Crystal record: Zr8Rh2FeNi (P422)

This crystal was built from Zr4RhCo (I422) by replacing Co by Fe, then making a 1 + 1 superlattice of Fe and Ni (001) planes.

r2SCAN: meta-GGA DFT (VASP), gave the structure
HSE06: hybrid DFT (VASP), at the r2SCAN geometry
PBEsol: plane-wave DFT (VASP), relaxed for itself
PET-OMat-S: machine-learned potential, relaxed for itself

Computing times, on virtual CPUs of a shared Intel Xeon server
Method | k-points | One run
r2SCAN (VASP) | 6×5×5 | not given
r2SCAN (GPAW) | 6×5×5 | 5.4 min on 8 CPUs
PBEsol (VASP) | 6×5×5 | not given
MGGAC (VASP) | 6×5×5 | not given
LAK (VASP) | 6×5×5 | not given
HSE06 (VASP) | 6×6×6 | not given
PET-OMat-S | n/a | under 1 s on 1 CPU
PBEsol+DMFT (w2dynamics) | 6×6×6 | not given
One run is the wall time to compute the 12-atom cell from scratch, at fixed geometry with those k-points, plus any analysis of its bands, orbitals and charges, which differs between methods. HSE06 (VASP) takes its exact exchange from every second k-point along each axis. DMFT's k-points and times are for primitive cells, which can have fewer atoms, and one run covers its bands and all the iterations of its loop.

The properties listed below are for a state with no moment on Fe or Ni. HSE06 tends to make a metal's bands too wide and its moments too large, so a GGA is often nearer to measurement. The density of states is a broadened average over interpolated bands, and can be 20% or more from the value at the Fermi level itself.

The crystal is tetragonal (P422). Its primitive cell in fractional coordinates:
a, b, c = 5.6, 6.42, 6.42 Å; α, β, γ = 90°, 90°, 90°
Ni 0 0 0
Fe 0.5 0.5 0.5
Zr 0.7467 0.6665 0.1737
Zr 0.2533 0.1737 0.6665
Zr 0.7467 0.1737 0.3335
Zr 0.2533 0.6665 0.8263
Zr 0.7467 0.3335 0.8263
Zr 0.2533 0.8263 0.3335
Zr 0.7467 0.8263 0.6665
Zr 0.2533 0.3335 0.1737
Rh 0 0.5 0.5
Rh 0.5 0 0

Formation energy (eV/atom): r2SCAN gives −0.362, PBEsol gives −0.406, PET-OMat-S gives −0.395
Volume per atom (Å³): r2SCAN gives 19.23, PBEsol gives 18.51, PET-OMat-S gives 19.35
Bulk modulus (GPa): PET-OMat-S gives 113
Density of states within 0.4 eV of E_F (states/eV per atom): r2SCAN gives 1.15, HSE06 gives 0.83, PBEsol gives 1.28

It has no band gap in r2SCAN. It has none in HSE06 either. Dynamical mean-field theory (PBEsol+DMFT in w2dynamics; U = 6.6 eV and J = 0.82 eV on Fe d; U = 8.5 eV and J = 0.93 eV on Ni d; U = 4.5 eV and J = 0.67 eV on Rh d) describes the paramagnet at 600 K. Such results depend on U and J. The paramagnet is a Fermi liquid. It has a mass enhancement of 1.1 and no large unscreened d moment.

At 0 K, PET-OMat-S finds no imaginary vibration at the zone centre.